Trigonal YBiAl2O6 from first principles

This crystal was modelled from LaBiAl2O6 (R32; itself made from LaAlO3 by substitution) by replacing La by Y.

How was it computed?
PBE: plane-wave DFT, gave the structure
HSE06: hybrid DFT, at the PBE geometry
MACE-MPA-0: machine-learned potential, relaxed for itself

Computing times, on virtual CPUs of a shared Intel Xeon (Granite Rapids) server
Method | k-points | One run
PBE | 7×7×7 | 62 s on 1 CPU
r2SCAN | 7×7×7 | 64 s on 1 CPU
HSE06 | 4×4×4 | 3.6 min on 2 CPUs
MACE-MPA-0 | n/a | 1.4 s on 1 CPU
One run is the wall time to compute the 10-atom cell from scratch, at fixed geometry with those k-points, plus any analysis of its bands, orbitals and charges, which differs between methods.

The HSE06 k-mesh misses a band edge, which was reached by a step of 0.08 eV along the PBE bands. Spin-orbit coupling is left out of the properties listed below, though the crystal holds Bi. In PBE, the valence edge lies off the points of symmetry and was only roughly located, which at times puts the hole mass 10% or more off.

Where are the atoms?
The crystal is trigonal (R32). Its primitive cell in fractional coordinates:
a, b, c = 5.307, 5.307, 5.307 Å; α, β, γ = 60.7°, 60.7°, 60.7°
O 0.5759 0 0.4241
O 0 0.4241 0.5759
O 0.4241 0.5759 0
O 0.9388 0.5 0.0612
O 0.0612 0.9388 0.5
O 0.5 0.0612 0.9388
Al 0.7498 0.7498 0.7498
Al 0.2502 0.2502 0.2502
Y 0 0 0
Bi 0.5 0.5 0.5

Y has 3 O at 2.27 Å; Al has 6 O at 1.92 to 1.93 Å; Bi has 3 O at 2.35 Å.

What does the calculation predict?
Property | Method and value
Band gap (eV) | PBE gives 2.64, HSE06 gives 3.71
Formation energy (eV/atom) | PBE gives −2.639, MACE-MPA-0 gives −2.817
Volume per atom (Å³) | PBE gives 10.74, MACE-MPA-0 gives 10.84
Harmonic-mean electron mass (m_e) | PBE gives 0.388
Harmonic-mean hole mass (m_e) | PBE gives 1.29

In PBE the gap is nearly direct; the valence edge is mainly O p; the conduction edge is mainly Bi p.

What is known of its stability?
At 0 K, MACE-MPA-0 finds it unstable, with imaginary vibration at the zone centre (down to 96i cm⁻¹).